Relaxed structures: BeSe

One point defect at a time was put into BeSe: Be vacancy; Se vacancy; Be-on-Se antisite. The perfect cell has 54 atoms. Its lattice was held, and the atoms relaxed.

A neutral Se vacancy in BeSe (F-43m), 54-atom cell, relaxed in PBEsol (GPAW):
{"group": "F-43m", "cell": {"a": 15.422}, "sites": [["Be", "4d", 0.25, 0.25, 0.75], ["Be", "16e", 0.0771, 0.0771, 0.0771], ["Be", "16e", 0.0832, 0.0832, 0.4168], ["Be", "24g", 0.0833, 0.25, 0.25], ["Be", "48h", 0.0834, 0.0834, 0.7504], ["Se", "16e", 0.1666, 0.1666, 0.3334], ["Se", "16e", 0.1667, 0.1667, 0.6667], ["Se", "24f", 0, 0, 0.3332], ["Se", "48h", 0.0001, 0.1647, 0.1647]]}

A neutral Be-on-Se antisite in BeSe (F-43m), 54-atom cell, spin-polarized, relaxed in PBEsol (GPAW):
{"group": "F-43m", "cell": {"a": 15.422}, "sites": [["Be", "4a", 0, 0, 0], ["Be", "4d", 0.25, 0.25, 0.75], ["Be", "16e", 0.0833, 0.0833, 0.4167], ["Be", "16e", 0.0851, 0.0851, 0.0851], ["Be", "24g", 0.0832, 0.25, 0.25], ["Be", "48h", 0.0833, 0.0833, 0.7499], ["Se", "16e", 0.1666, 0.1666, 0.3334], ["Se", "16e", "1/6", "1/6", "2/3"], ["Se", "24f", 0, 0, 0.3334], ["Se", "48h", 0.0003, 0.1664, 0.8336]]}
